Triclinic C6H17BiN2O5 from first principles

This crystal was built from C6H17AsN2O5 (P-1) by replacing As by Bi.

VASP relaxed the cell in HSE06+D3, with PBE PAW potentials (H, C, N, O, Bi_d), a 520 eV cutoff, Gaussian smearing of 0.02 eV, 25% exact exchange screened at 0.2 1/Å, and energies, forces and stresses corrected to twice the k-points along each axis by r2SCAN's change. A copy was also relaxed with r2SCAN+D3(BJ) (our DFT code).

Computing times, on virtual CPUs of a shared AMD EPYC server
Method | k-points | One run
HSE06+D3 (VASP) | 3×2×2 | not given
r2SCAN+D3(BJ) (our DFT code) | 4×3×3 | 2.3 min on 2 CPUs
r2SCAN (VASP) | 4×3×3 | not given
ωB97X (VASP) | 2×2×2 | not given
One run is the wall time to compute the 62-atom cell from scratch, at fixed geometry with those k-points, plus any analysis of its bands, orbitals and charges, which differs between methods. Semilocal runs correct the energies, forces and stresses of HSE06+D3 (VASP) for a coarse k-mesh, and a single run's time leaves them out.

Spin-orbit coupling is left out of the properties listed below, though the crystal holds Bi. The formation energy's elemental references include diamond-cubic C. HSE06+D3 (VASP): In tests on layered crystals, this functional mostly had a layer's own lattice within 1%, but put the layers 2 to 3% too far apart. The HSE06+D3 k-mesh is coarse, which can put its gap about 0.05 eV off.

The crystal is triclinic (P-1). Its primitive cell in extended XYZ format, in Å:
62
Lattice="7.0434 0.0146 0.2731 -3.3575 8.6948 0.028 -1.867 -1.0421 8.8311" pbc="T T T"
H 0.369 1.642 7.232
H 1.45 6.025 1.9
H -0.911 6.941 5.706
H 2.73 0.726 3.426
H -1.605 1.822 6.656
H 3.424 5.845 2.476
H -0.775 2.387 5.42
H 2.594 5.281 3.712
H 6.168 2.125 0.279
H -4.349 5.543 8.853
H 5.397 0.515 3.935
H -3.578 7.152 5.197
H 0.123 0.539 3.589
H 1.696 7.128 5.544
H 1.276 2.644 3.482
H 0.543 5.024 5.65
H 0.329 4.115 3.299
H 1.49 3.552 5.833
H -1.998 4.078 3.392
H 3.817 3.59 5.74
H 4.169 2.562 3.74
H -2.351 5.106 5.392
H -0.017 0.281 1.267
H 1.836 7.386 7.865
H 5.26 0.384 1.611
H -3.441 7.283 7.521
H 0.471 3.852 0.963
H 1.348 3.816 8.169
H 1.262 2.279 1.157
H 0.557 5.388 7.975
H 4.144 2.499 1.401
H -2.325 5.168 7.732
H 5.099 3.987 1.343
H -3.28 3.68 7.789
C -0.79 0.987 3.195
C 2.609 6.68 5.938
C 0.385 3.064 3.019
C 1.434 4.603 6.113
C 5.046 3.058 3.326
C -3.227 4.609 5.806
C 6.184 0.858 1.937
C -4.365 6.809 7.196
C 0.427 2.896 1.486
C 1.392 4.771 7.646
C 5.03 2.997 1.791
C -3.211 4.671 7.341
N -0.794 2.398 3.58
N 2.613 5.269 5.553
N -0.825 2.207 1.077
N 2.644 5.461 8.055
O 4.21 0.94 7.613
O -2.391 6.728 1.519
O 2.445 1.338 4.835
O -0.626 6.329 4.297
O 1.077 1.219 7.813
O 0.742 6.449 1.319
O -1.055 7.255 6.657
O 2.874 0.412 2.475
O -0.803 2.343 6.407
O 2.621 5.325 2.726
Bi 2.566 0.568 6.618
Bi -0.747 7.099 2.515

Property | HSE06+D3 | r2SCAN+D3(BJ)
Band gap (eV) | 2.78 | 1.58
Formation energy (eV/atom) | n/a | −0.383
Volume per atom (Å³) | 8.82 | 8.65
Harmonic-mean electron mass (m_e) | 1.664 | 1.841

In HSE06+D3 the gap is nearly direct; the conduction edge is mainly O p. ωB97X typically makes a semiconductor's gap 4.2 eV too wide. The hybrid ωB97X in the program VASP disagrees on the band gap, giving 7.66 eV. M11-L in the program VASP has no result, as it failed a test of convergence. The machine-learned potential MACE-MPA-0+D3(BJ) has no result, as it relaxes the crystal to another structure.

At 0 K, rVV10 in our DFT code finds no imaginary vibration at the zone centre.